Relaxed structures: Mo4Ir2PtAg

Biaxial strain was applied to Mo4Ir2PtAg in the (001) plane. Positive strain is tensile. Indices refer to the conventional cell of the ordered crystal (Pmm2). The atoms and the rest of the lattice relaxed, so that the only stress is the imposed one.

Mo4Ir2PtAg (Pmm2), relaxed in PBEsol (VASP):
{"group": "Pmm2", "cell": {"a": 2.736, "b": 4.449, "c": 9.752}, "sites": [["Ag", "1c", 0.5, 0, 0.6696], ["Ir", "1c", 0.5, 0, 0.1642], ["Ir", "1d", 0.5, 0.5, 0.8354], ["Mo", "1a", 0, 0, 0.4125], ["Mo", "1a", 0, 0, 0.9221], ["Mo", "1b", 0, 0.5, 0.0821], ["Mo", "1b", 0, 0.5, 0.5816], ["Pt", "1d", 0.5, 0.5, 0.3325]]}

Mo4Ir2PtAg (Pmm2), +0.75% biaxial strain in the (001) plane, relaxed in r2SCAN (VASP):
{"group": "Pmm2", "cell": {"a": 2.774, "b": 4.508, "c": 9.777}, "sites": [["Ag", "1c", 0.5, 0, 0.6695], ["Ir", "1c", 0.5, 0, 0.164], ["Ir", "1d", 0.5, 0.5, 0.8356], ["Mo", "1a", 0, 0, 0.4124], ["Mo", "1a", 0, 0, 0.9225], ["Mo", "1b", 0, 0.5, 0.0821], ["Mo", "1b", 0, 0.5, 0.5814], ["Pt", "1d", 0.5, 0.5, 0.3326]]}

Mo4Ir2PtAg (Pmm2), +0.75% biaxial strain in the (001) plane, relaxed in PBEsol (VASP):
{"group": "Pmm2", "cell": {"a": 2.757, "b": 4.482, "c": 9.702}, "sites": [["Ag", "1c", 0.5, 0, 0.669], ["Ir", "1c", 0.5, 0, 0.1642], ["Ir", "1d", 0.5, 0.5, 0.8355], ["Mo", "1a", 0, 0, 0.4122], ["Mo", "1a", 0, 0, 0.9217], ["Mo", "1b", 0, 0.5, 0.0823], ["Mo", "1b", 0, 0.5, 0.5822], ["Pt", "1d", 0.5, 0.5, 0.3329]]}

Mo4Ir2PtAg (Pmm2), +1.5% biaxial strain in the (001) plane, relaxed in r2SCAN (VASP):
{"group": "Pmm2", "cell": {"a": 2.794, "b": 4.542, "c": 9.728}, "sites": [["Ag", "1c", 0.5, 0, 0.6689], ["Ir", "1c", 0.5, 0, 0.1641], ["Ir", "1d", 0.5, 0.5, 0.8355], ["Mo", "1a", 0, 0, 0.412], ["Mo", "1a", 0, 0, 0.9222], ["Mo", "1b", 0, 0.5, 0.0823], ["Mo", "1b", 0, 0.5, 0.5821], ["Pt", "1d", 0.5, 0.5, 0.3329]]}

Mo4Ir2PtAg (Pmm2), +1.5% biaxial strain in the (001) plane, relaxed in PBEsol (VASP):
{"group": "Pmm2", "cell": {"a": 2.777, "b": 4.515, "c": 9.654}, "sites": [["Ag", "1c", 0.5, 0, 0.6684], ["Ir", "1c", 0.5, 0, 0.1641], ["Ir", "1d", 0.5, 0.5, 0.8356], ["Mo", "1a", 0, 0, 0.4118], ["Mo", "1a", 0, 0, 0.9214], ["Mo", "1b", 0, 0.5, 0.0826], ["Mo", "1b", 0, 0.5, 0.5829], ["Pt", "1d", 0.5, 0.5, 0.3332]]}

Mo4Ir2PtAg (Pmm2), +2.25% biaxial strain in the (001) plane, relaxed in r2SCAN (VASP):
{"group": "Pmm2", "cell": {"a": 2.815, "b": 4.576, "c": 9.681}, "sites": [["Ag", "1c", 0.5, 0, 0.6684], ["Ir", "1c", 0.5, 0, 0.1641], ["Ir", "1d", 0.5, 0.5, 0.8355], ["Mo", "1a", 0, 0, 0.4117], ["Mo", "1a", 0, 0, 0.9219], ["Mo", "1b", 0, 0.5, 0.0825], ["Mo", "1b", 0, 0.5, 0.5827], ["Pt", "1d", 0.5, 0.5, 0.3333]]}

Mo4Ir2PtAg (Pmm2), +2.25% biaxial strain in the (001) plane, relaxed in PBEsol (VASP):
{"group": "Pmm2", "cell": {"a": 2.798, "b": 4.549, "c": 9.608}, "sites": [["Ag", "1c", 0.5, 0, 0.6679], ["Ir", "1c", 0.5, 0, 0.1642], ["Ir", "1d", 0.5, 0.5, 0.8355], ["Mo", "1a", 0, 0, 0.4115], ["Mo", "1a", 0, 0, 0.921], ["Mo", "1b", 0, 0.5, 0.0828], ["Mo", "1b", 0, 0.5, 0.5835], ["Pt", "1d", 0.5, 0.5, 0.3336]]}

Mo4Ir2PtAg (Pmm2), +2.25% biaxial strain in the (001) plane, other dimensions held, relaxed in r2SCAN (VASP):
{"group": "Pmm2", "cell": {"a": 2.815, "b": 4.576, "c": 9.829}, "sites": [["Ag", "1c", 0.5, 0, 0.6692], ["Ir", "1c", 0.5, 0, 0.1638], ["Ir", "1d", 0.5, 0.5, 0.8362], ["Mo", "1a", 0, 0, 0.4116], ["Mo", "1a", 0, 0, 0.923], ["Mo", "1b", 0, 0.5, 0.0822], ["Mo", "1b", 0, 0.5, 0.5813], ["Pt", "1d", 0.5, 0.5, 0.3327]]}

Mo4Ir2PtAg (Pmm2), +2.25% biaxial strain in the (001) plane, other dimensions held, relaxed in PBEsol (VASP):
{"group": "Pmm2", "cell": {"a": 2.798, "b": 4.549, "c": 9.752}, "sites": [["Ag", "1c", 0.5, 0, 0.6687], ["Ir", "1c", 0.5, 0, 0.1639], ["Ir", "1d", 0.5, 0.5, 0.8362], ["Mo", "1a", 0, 0, 0.4113], ["Mo", "1a", 0, 0, 0.9221], ["Mo", "1b", 0, 0.5, 0.0825], ["Mo", "1b", 0, 0.5, 0.5823], ["Pt", "1d", 0.5, 0.5, 0.333]]}
